Crystal record: Zr4IrRhCo2 (Amm2)

This crystal was derived from Zr2IrCo (Cmcm) by replacing 50% of the Ir by Rh in an ordered pattern.

Structure relaxed by r2SCAN in a DFT program. Relaxed separately: the hybrid HSE06, PBEsol and the machine-learned potential MACE-MPA-0.

Computing times, on virtual CPUs of a shared AMD EPYC server
Method | k-points | One run
r2SCAN | 12×10×12 | 3.5 min on 2 CPUs
PBEsol | 12×10×12 | 3.7 min on 1 CPU
r2SCAN (second run) | 12×10×12 | 1.8 min on 2 CPUs
HSE06 | 10×8×10 | 96 s on 16 CPUs
MACE-MPA-0 | n/a | under 1 s on 1 CPU
One run is the wall time to compute the 8-atom cell from scratch, at fixed geometry with those k-points, plus any analysis of its bands, orbitals and charges, which differs between methods.

The properties listed below are for a state with no moment on Co. HSE06 tends to make a metal's bands too wide and its moments too large, so a GGA is often nearer to measurement. The density of states is a broadened average over interpolated bands, and can be 20% or more from the value at the Fermi level itself.

The crystal is orthorhombic (Amm2). Its primitive cell in fractional coordinates:
a, b, c = 3.324, 4.259, 9.915 Å; α, β, γ = 90°, 80.35°, 90°
Co 0.4456 0.75 0.1088
Co 0.5546 0.25 0.8908
Zr 0.0581 0.75 0.8837
Zr 0.9426 0.25 0.1148
Zr 0.8071 0.75 0.3857
Zr 0.193 0.25 0.6139
Rh 0.6658 0.75 0.6684
Ir 0.3331 0.25 0.3338

At 0 K, PBEsol finds no imaginary vibration at the zone centre, though MACE-MPA-0 finds it unstable, with imaginary vibration in a supercell of 64 atoms (down to 50i cm⁻¹).

Property | Method and value
Formation energy (eV/atom) | r2SCAN gives −0.556, HSE06 gives −0.538, PBEsol gives −0.561, MACE-MPA-0 gives −0.534
Volume per atom (Å³) | r2SCAN gives 17.29, HSE06 gives 17.16, PBEsol gives 16.88, MACE-MPA-0 gives 17.63
Bulk modulus (GPa) | r2SCAN gives 169, PBEsol gives 173, MACE-MPA-0 gives 138
Density of states within 0.4 eV of E_F (states/eV per atom) | r2SCAN gives 0.55, HSE06 gives 0.36, PBEsol gives 0.64
Shear modulus (GPa) | r2SCAN gives 56, PBEsol gives 54, MACE-MPA-0 gives 42
Debye temperature from elasticity (K) | r2SCAN gives 318, PBEsol gives 311, MACE-MPA-0 gives 274

It has no band gap in r2SCAN, and the states at the Fermi level are mainly Zr d and Co d. It has none in HSE06 either.